Relaxed structures: Li3Ga2AlO6

Films of Li3Ga2AlO6 with (010) faces were cut to different thicknesses. Each has the bulk's composition, and bare surfaces. Indices refer to the conventional cell of the ordered crystal (C2/m). On the hexagonal axes of the simpler crystal in which Al and Ga aren't told apart, (010) is of the type {11-20}. The in-plane lattice was held at the bulk's, and all atoms relaxed.

The (010) surface of Li3Ga2AlO6 (C2/m), 4.3 Å film, relaxed in PBEsol (VASP):
12
Lattice="5.0672 0.0003 0 -1.6389 4.7117 0 0 0 15.8809" pbc="T T F"
O 1.115 1.122 6.545
O 2.314 3.59 6.545
Ga 2.534 0 6.62
Li -0.819 2.356 6.608
Li 0 0 7.94
O 3.334 1.303 7.94
Al 1.714 2.356 7.94
O 0.094 3.409 7.94
Ga 2.534 0 9.261
O 1.115 1.122 9.336
Li -0.819 2.356 9.273
O 2.314 3.59 9.336

The (010) surface of Li3Ga2AlO6 (C2/m), 8.6 Å film, relaxed in PBEsol (VASP):
24
Lattice="5.0672 0.0003 0 -1.6389 4.7117 0 0 0 20.2006" pbc="T T F"
O 1.087 1.122 6.537
O 2.342 3.59 6.537
Ga 2.534 0 6.667
Li -0.819 2.356 6.664
Li 0 0 7.836
Al 1.714 2.356 7.831
O 3.293 1.253 7.948
O 0.135 3.459 7.948
O 0.995 1.222 9.319
O 2.433 3.49 9.319
Ga 2.534 0 9.435
Li -0.819 2.356 9.41
Li 0 0 10.791
Ga 1.714 2.356 10.766
O 3.253 1.134 10.882
O 0.176 3.578 10.882
O 0.955 1.103 12.252
O 2.474 3.609 12.252
Al 2.534 0 12.37
Li -0.819 2.356 12.365
Li 0 0 13.537
Ga 1.714 2.356 13.534
O 3.161 1.234 13.663
O 0.267 3.478 13.663

The (010) surface of Li3Ga2AlO6 (C2/m), 13.0 Å film, relaxed in PBEsol (VASP):
36
Lattice="5.0672 0.0003 0 -1.6389 4.7117 0 0 0 24.5204" pbc="T T F"
O 1.087 1.123 6.54
O 2.342 3.589 6.54
Ga 2.534 0 6.659
Li -0.819 2.356 6.658
Li 0 0 7.839
Al 1.714 2.356 7.84
O 3.297 1.252 7.943
O 0.132 3.46 7.943
O 1.005 1.23 9.325
O 2.423 3.482 9.325
Ga 2.534 0 9.412
Li -0.819 2.356 9.397
Li 0 0 10.819
Ga 1.714 2.356 10.806
O 3.288 1.115 10.869
O 0.14 3.597 10.869
Al 2.534 0 12.26
O 1.01 1.173 12.26
Li -0.819 2.356 12.26
O 2.418 3.539 12.26
Li 0 0 13.701
O 3.288 1.115 13.652
Ga 1.714 2.356 13.714
O 0.14 3.597 13.652
Ga 2.534 0 15.109
Li -0.819 2.356 15.123
O 1.005 1.23 15.195
O 2.423 3.482 15.195
O 3.297 1.252 16.577
O 0.132 3.46 16.577
Li 0 0 16.682
Al 1.714 2.356 16.68
Ga 2.534 0 17.861
Li -0.819 2.356 17.862
O 1.087 1.123 17.981
O 2.342 3.589 17.981
